Relaxed structures: TaMoCuAl8

One point defect at a time was put into TaMoCuAl8: Al vacancy (next to 8 Al, 1 Mo and 3 Ta); Cu-on-Al antisite (next to 8 Al, 1 Mo and 3 Ta); Al vacancy (next to 8 Al, 2 Cu and 2 Ta). The perfect cell has 33 atoms. Its lattice was held, and the atoms relaxed.

A neutral Al vacancy (next to 8 Al, 1 Mo and 3 Ta) in TaMoCuAl8 (Cm), 33-atom cell, relaxed in r2SCAN:
32
Lattice="-4.6454 -5.5487 0.2106 4.6454 -5.5487 -0.2106 -2.376 0 9.8282" pbc="T T T"
Ta -4.537 -5.549 0.242
Al -2.445 -7.25 0.843
Al 2.11 -5.549 0.775
Al -2.445 -3.848 0.843
Al -0.741 -9.208 1.829
Al -0.601 -5.549 1.785
Al -0.741 -1.89 1.829
Al 1.237 -7.495 2.524
Al 1.237 -3.603 2.524
Al -3.441 -5.549 2.745
Cu 2.567 -5.549 3.522
Cu -1.939 -7.365 3.709
Cu -1.939 -3.732 3.709
Al -0.143 -9.219 4.406
Al -0.101 -5.549 4.409
Al -0.143 -1.878 4.406
Al -2.709 -5.549 5.424
Al -2.741 -9.187 5.464
Al -2.741 -1.91 5.464
Mo -0.812 -7.402 6.296
Mo -0.812 -3.696 6.296
Mo -5.491 -5.549 6.395
Al 1.147 -5.549 6.984
Al -3.516 -7.259 7.311
Al -3.516 -3.839 7.311
Al -1.439 -9.335 8.004
Al -1.495 -5.549 8.033
Al -1.439 -1.763 8.004
Al 0.494 -7.423 8.796
Al 0.494 -3.674 8.796
Ta -2.128 -7.452 9.796
Ta -2.128 -3.645 9.796

A neutral Al vacancy (next to 8 Al, 1 Mo and 3 Ta) in TaMoCuAl8 (Cm), 33-atom cell, relaxed in PBEsol:
32
Lattice="-4.6453 -5.5376 0.2123 4.6453 -5.5376 -0.2123 -2.3801 0 9.8183" pbc="T T T"
Ta -4.531 -5.538 0.24
Al -2.426 -7.218 0.816
Al 2.125 -5.538 0.776
Al -2.426 -3.858 0.816
Al -0.725 -9.185 1.822
Al -0.579 -5.538 1.778
Al -0.725 -1.89 1.822
Al 1.257 -7.488 2.514
Al 1.257 -3.588 2.514
Al -3.43 -5.538 2.737
Cu 2.537 -5.538 3.55
Cu -1.944 -7.346 3.726
Cu -1.944 -3.729 3.726
Al -0.171 -9.205 4.401
Al -0.12 -5.538 4.403
Al -0.171 -1.871 4.401
Al -2.722 -5.538 5.42
Al -2.761 -9.156 5.467
Al -2.761 -1.919 5.467
Mo -0.82 -7.387 6.292
Mo -0.82 -3.688 6.292
Mo -5.503 -5.538 6.39
Al 1.138 -5.538 6.968
Al -3.527 -7.228 7.32
Al -3.527 -3.847 7.32
Al -1.45 -9.318 7.99
Al -1.498 -5.538 8.026
Al -1.45 -1.758 7.99
Al 0.495 -7.405 8.779
Al 0.495 -3.67 8.779
Ta -2.118 -7.441 9.783
Ta -2.118 -3.634 9.783

A neutral Cu-on-Al antisite (next to 8 Al, 1 Mo and 3 Ta) in TaMoCuAl8 (Cm), 33-atom cell, relaxed in r2SCAN:
33
Lattice="-4.6454 -5.5487 0.2106 4.6454 -5.5487 -0.2106 -2.376 0 9.8282" pbc="T T T"
Ta -4.49 -5.549 0.222
Al 2.096 -5.549 0.778
Al -2.491 -7.344 0.921
Al -2.491 -3.753 0.921
Al -0.717 -9.234 1.828
Al -0.672 -5.549 1.773
Al -0.717 -1.863 1.828
Al 1.205 -7.445 2.543
Al 1.205 -3.652 2.543
Al -3.438 -5.549 2.763
Cu 2.593 -5.549 3.5
Cu -1.946 -7.382 3.691
Cu -1.946 -3.715 3.691
Al -0.14 -9.238 4.401
Al -0.111 -5.549 4.398
Al -0.14 -1.859 4.401
Al -2.718 -9.219 5.438
Al -2.709 -5.549 5.407
Al -2.718 -1.879 5.438
Mo -0.809 -7.398 6.292
Mo -0.809 -3.699 6.292
Mo -5.479 -5.549 6.423
Al 1.162 -5.549 6.985
Al -3.492 -7.342 7.252
Al -3.492 -3.755 7.252
Al -1.388 -9.308 8.03
Al -1.542 -5.549 8.012
Al -1.388 -1.789 8.03
Al 0.496 -7.387 8.808
Al 0.496 -3.711 8.808
Cu -4.141 -5.549 9.025
Ta -2.151 -7.439 9.798
Ta -2.151 -3.658 9.798

A neutral Cu-on-Al antisite (next to 8 Al, 1 Mo and 3 Ta) in TaMoCuAl8 (Cm), 33-atom cell, relaxed in PBEsol:
33
Lattice="-4.6453 -5.5376 0.2123 4.6453 -5.5376 -0.2123 -2.3801 0 9.8183" pbc="T T T"
Ta -4.484 -5.538 0.222
Al 2.106 -5.538 0.775
Al -2.481 -7.326 0.914
Al -2.481 -3.749 0.914
Al -0.704 -9.215 1.824
Al -0.658 -5.538 1.766
Al -0.704 -1.861 1.824
Al 1.218 -7.431 2.536
Al 1.218 -3.644 2.536
Al -3.429 -5.538 2.759
Cu 2.581 -5.538 3.516
Cu -1.953 -7.367 3.705
Cu -1.953 -3.708 3.705
Al -0.162 -9.221 4.397
Al -0.131 -5.538 4.391
Al -0.162 -1.855 4.397
Al -2.731 -9.197 5.436
Al -2.721 -5.538 5.404
Al -2.731 -1.878 5.436
Mo -0.816 -7.383 6.286
Mo -0.816 -3.692 6.286
Mo -5.486 -5.538 6.419
Al 1.155 -5.538 6.973
Al -3.498 -7.325 7.248
Al -3.498 -3.75 7.248
Al -1.395 -9.291 8.018
Al -1.547 -5.538 8.003
Al -1.395 -1.784 8.018
Al 0.495 -7.371 8.793
Al 0.495 -3.705 8.793
Cu -4.141 -5.538 9.011
Ta -2.149 -7.426 9.785
Ta -2.149 -3.65 9.785

A neutral Al vacancy (next to 8 Al, 2 Cu and 2 Ta) in TaMoCuAl8 (Cm), 33-atom cell, relaxed in r2SCAN:
32
Lattice="-4.6454 -5.5487 0.2106 4.6454 -5.5487 -0.2106 -2.376 0 9.8282" pbc="T T T"
Ta -4.453 -5.549 0.243
Al 2.117 -5.549 0.696
Al -2.518 -7.37 1.059
Al -2.518 -3.727 1.059
Al -0.684 -9.132 1.847
Al -0.684 -1.966 1.847
Al 1.088 -7.134 2.551
Al 1.088 -3.963 2.551
Al -3.451 -5.549 2.835
Cu 3.133 -5.549 3.18
Cu -2.085 -7.517 3.727
Cu -2.085 -3.58 3.727
Al -0.339 -5.549 4.303
Al -0.058 -9.153 4.434
Al -0.058 -1.944 4.434
Al -2.69 -9.344 5.377
Al -2.69 -1.754 5.377
Al -2.73 -5.549 5.454
Mo -0.818 -7.399 6.298
Mo -0.818 -3.698 6.298
Mo -5.428 -5.549 6.48
Al 1.141 -5.549 6.99
Al -3.47 -7.428 7.2
Al -3.47 -3.67 7.2
Al -1.461 -9.272 8.017
Al -1.485 -5.549 8.006
Al -1.461 -1.825 8.017
Al 0.487 -7.424 8.826
Al 0.487 -3.674 8.826
Al -4.109 -5.549 9.082
Ta -2.173 -7.413 9.765
Ta -2.173 -3.684 9.765

A neutral Al vacancy (next to 8 Al, 2 Cu and 2 Ta) in TaMoCuAl8 (Cm), 33-atom cell, relaxed in PBEsol:
32
Lattice="-4.6453 -5.5376 0.2123 4.6453 -5.5376 -0.2123 -2.3801 0 9.8183" pbc="T T T"
Ta -4.428 -5.538 0.226
Al 2.124 -5.538 0.71
Al -2.476 -7.353 1.058
Al -2.476 -3.722 1.058
Al -0.67 -9.168 1.84
Al -0.67 -1.907 1.84
Al 1.062 -7.151 2.537
Al 1.062 -3.925 2.537
Al -3.419 -5.538 2.81
Cu 2.97 -5.538 3.306
Cu -2.08 -7.492 3.73
Cu -2.08 -3.584 3.73
Al -0.354 -5.538 4.279
Al -0.087 -9.161 4.424
Al -0.087 -1.915 4.424
Al -2.707 -9.316 5.373
Al -2.738 -5.538 5.449
Al -2.707 -1.76 5.373
Mo -0.818 -7.384 6.281
Mo -0.818 -3.692 6.281
Mo -5.432 -5.538 6.478
Al 1.14 -5.538 6.976
Al -3.469 -7.411 7.191
Al -3.469 -3.664 7.191
Al -1.453 -9.252 8
Al -1.479 -5.538 7.996
Al -1.453 -1.823 8
Al 0.494 -7.402 8.812
Al 0.494 -3.673 8.812
Al -4.093 -5.538 9.076
Ta -2.161 -7.411 9.752
Ta -2.161 -3.665 9.752
